Relaxed structures: Ta5MoN6

One point defect at a time was put into Ta5MoN6: N vacancy (next to 5 Ta); Ta vacancy (6-fold site); H interstitial. The perfect cell has 36 atoms. Its lattice was held, and the atoms relaxed.

Ta5MoN6 (P31m), relaxed in r2SCAN:
{"group": "P31m", "cell": {"a": 5.193, "c": 5.79}, "sites": [["Mo", "1a", 0, 0, 0.9999], ["N", "3c", 0, 0.3888, 0.0001], ["N", "3c", 0, 0.3916, 0.5], ["Ta", "1a", 0, 0, 0.4999], ["Ta", "2b", "1/3", "2/3", 0.2493], ["Ta", "2b", "1/3", "2/3", 0.7508]]}

Ta5MoN6 (P31m), relaxed in PBEsol:
{"group": "P31m", "cell": {"a": 5.167, "c": 5.769}, "sites": [["Mo", "1a", 0, 0, 0.0001], ["N", "3c", 0, 0.6071, 0.5], ["N", "3c", 0, 0.611, 0.9999], ["Ta", "1a", 0, 0, 0.5001], ["Ta", "2b", "1/3", "2/3", 0.2492], ["Ta", "2b", "1/3", "2/3", 0.7508]]}

A neutral N vacancy (next to 5 Ta) in Ta5MoN6 (P31m), 36-atom cell, relaxed in r2SCAN:
35
Lattice="5.1927 0 5.7904 -2.5963 4.497 5.7904 -2.5963 -4.497 5.7904" pbc="T T T"
N -0.991 -1.718 2.897
Ta 0.179 0 2.891
N -0.991 1.718 2.897
N -1.011 -1.737 5.776
Mo 0.026 0 5.808
N 2.036 0 5.845
N -1.011 1.737 5.776
Ta -0.037 -3.017 7.226
Ta -2.595 -1.509 7.229
Ta 2.603 -1.502 7.247
Ta -2.595 1.509 7.229
Ta 2.603 1.502 7.247
Ta -0.037 3.017 7.226
N 1.541 -2.732 8.687
N -1.026 -1.775 8.681
N -3.174 0 8.678
Ta -0.017 0 8.68
N 2.024 0 8.694
N -1.026 1.775 8.681
N 1.541 2.732 8.687
Ta -0.033 -3.014 10.144
Ta -2.591 -1.515 10.129
Ta 2.593 -1.496 10.138
Ta -2.591 1.515 10.129
Ta 2.593 1.496 10.138
Ta -0.033 3.014 10.144
N -3.158 0 11.517
N 1.595 -2.757 11.593
N -1.012 -1.748 11.584
Mo -5.162 0 11.563
Mo -0.017 0 11.582
N 2.002 0 11.584
N -1.012 1.748 11.584
N 1.595 2.757 11.593
Ta -0.044 0 14.488

A neutral N vacancy (next to 5 Ta) in Ta5MoN6 (P31m), 36-atom cell, relaxed in PBEsol:
35
Lattice="5.1669 0 5.7694 -2.5834 4.4746 5.7694 -2.5834 -4.4746 5.7694" pbc="T T T"
N -0.99 -1.711 2.887
Ta 0.177 0 2.878
N -0.99 1.711 2.887
N -1.005 -1.728 5.756
Mo 0.026 0 5.786
N 2.029 0 5.817
N -1.005 1.728 5.756
Ta -0.034 -2.999 7.197
Ta -2.582 -1.502 7.204
Ta 2.589 -1.494 7.221
Ta -2.582 1.502 7.204
Ta 2.589 1.494 7.221
Ta -0.034 2.999 7.197
N -3.151 0 8.647
Ta -0.019 0 8.648
N 1.53 -2.714 8.655
N -1.023 -1.777 8.65
N 2.017 0 8.662
N -1.023 1.777 8.65
N 1.53 2.714 8.655
Ta -0.03 -2.996 10.11
Ta -2.578 -1.508 10.093
Ta 2.579 -1.489 10.101
Ta -2.578 1.508 10.093
Ta 2.579 1.489 10.101
Ta -0.03 2.996 10.11
N -1.007 -1.74 11.541
Mo -5.136 0 11.522
N -3.139 0 11.481
Mo -0.018 0 11.541
N 1.991 0 11.543
N -1.007 1.74 11.541
N 1.586 -2.743 11.551
N 1.586 2.743 11.551
Ta -0.042 0 14.437

A neutral Ta vacancy (6-fold site) in Ta5MoN6 (P31m), 36-atom cell, relaxed in r2SCAN:
{"group": "R3", "cell": {"a": 8.994, "c": 17.371}, "sites": [["Mo", "9b", 0.0002, 0.6653, 0.9994], ["N", "9b", 0.0721, 0.2092, 0.164], ["N", "9b", 0.0733, 0.2032, 0.835], ["N", "9b", 0.0739, 0.2028, 0.666], ["N", "9b", 0.074, 0.2025, 0.4993], ["N", "9b", 0.0747, 0.2051, 0.0005], ["N", "9b", 0.0756, 0.2082, 0.3343], ["Ta", "3a", 0, 0, 0.0889], ["Ta", "3a", 0, 0, 0.4087], ["Ta", "3a", 0, 0, 0.5822], ["Ta", "3a", 0, 0, 0.75], ["Ta", "3a", 0, 0, 0.9197], ["Ta", "9b", 0.0019, 0.6645, 0.8346], ["Ta", "9b", 0.0032, 0.3269, 0.251], ["Ta", "9b", 0.0033, 0.3346, 0.416]]}

A neutral Ta vacancy (6-fold site) in Ta5MoN6 (P31m), 36-atom cell, relaxed in PBEsol:
{"group": "R3", "cell": {"a": 8.949, "c": 17.308}, "sites": [["Mo", "9b", 0.0002, 0.6652, 0.9995], ["N", "9b", 0.0711, 0.2079, 0.1642], ["N", "9b", 0.0725, 0.2027, 0.8348], ["N", "9b", 0.0732, 0.2022, 0.4993], ["N", "9b", 0.0739, 0.2029, 0.666], ["N", "9b", 0.0749, 0.2052, 0.0006], ["N", "9b", 0.0756, 0.2074, 0.3341], ["Ta", "3a", 0, 0, 0.0886], ["Ta", "3a", 0, 0, 0.4093], ["Ta", "3a", 0, 0, 0.5823], ["Ta", "3a", 0, 0, 0.7501], ["Ta", "3a", 0, 0, 0.9195], ["Ta", "9b", 0.0021, 0.6645, 0.8345], ["Ta", "9b", 0.0029, 0.327, 0.2509], ["Ta", "9b", 0.0033, 0.3345, 0.416]]}

A neutral H interstitial in Ta5MoN6 (P31m), 36-atom cell, relaxed in r2SCAN:
37
Lattice="5.1927 0 5.7904 -2.5963 4.497 5.7904 -2.5963 -4.497 5.7904" pbc="T T T"
N -1.015 -1.758 2.901
N 2.047 -0.002 2.907
N -1.025 1.772 2.907
Ta 0 0 2.956
N -1.008 -1.745 5.804
Mo 0.003 0.005 5.798
N 2.025 0.003 5.792
N -1.01 1.755 5.792
H -2.019 -3.496 7.212
Ta 0.027 -2.981 7.239
Ta -2.595 -1.467 7.239
Ta 2.608 -1.496 7.234
Ta -2.6 1.51 7.234
Ta 2.602 1.504 7.232
Ta 0.001 3.005 7.232
N 1.586 -2.732 8.685
N -1.007 -1.744 8.685
N -3.159 0.007 8.685
Ta 0.007 0.013 8.694
N 2.039 0.005 8.686
N -1.015 1.768 8.686
N 1.575 2.728 8.681
Ta 0 -2.989 10.138
Ta -2.589 -1.494 10.138
Ta 2.601 -1.492 10.139
Ta -2.593 1.506 10.139
Ta 2.593 1.498 10.142
Ta 0.001 2.995 10.142
N 1.581 -2.742 11.564
N -1.01 -1.749 11.579
N -3.165 -0.002 11.564
Mo 0 0 11.574
N 2.021 0.004 11.587
N -1.007 1.752 11.587
N 1.581 2.738 11.575
Ta -0.004 -0.008 14.494
Mo -0.01 -0.018 17.276

A neutral H interstitial in Ta5MoN6 (P31m), 36-atom cell, relaxed in PBEsol:
37
Lattice="5.1669 0 5.7694 -2.5834 4.4746 5.7694 -2.5834 -4.4746 5.7694" pbc="T T T"
N -1.014 -1.757 2.891
N 2.043 0.001 2.896
N -1.021 1.769 2.896
Ta 0 0 2.95
N -1.002 -1.736 5.782
Mo 0.003 0.006 5.779
N 2.016 0.003 5.772
N -1.005 1.748 5.772
H -2.016 -3.492 7.176
Ta 0.024 -2.965 7.214
Ta -2.58 -1.462 7.214
Ta 2.595 -1.49 7.208
Ta -2.588 1.503 7.208
Ta 2.591 1.496 7.206
Ta 0.001 2.992 7.206
N 1.564 2.708 8.649
N 1.575 -2.711 8.654
N -1.005 -1.74 8.657
N -3.135 0.008 8.654
Ta 0.008 0.014 8.662
N 2.037 0.005 8.655
N -1.015 1.767 8.655
Ta 0.001 -2.974 10.102
Ta -2.576 -1.486 10.102
Ta 2.588 -1.485 10.103
Ta -2.58 1.499 10.103
Ta 2.581 1.49 10.105
Ta 0 2.98 10.105
N 1.575 -2.727 11.524
N -1.004 -1.74 11.539
N -3.149 0 11.524
Mo 0.001 0.002 11.532
N 2.012 0.004 11.545
N -1.003 1.745 11.545
N 1.571 2.72 11.533
Ta -0.004 -0.007 14.442
Mo -0.012 -0.02 17.203
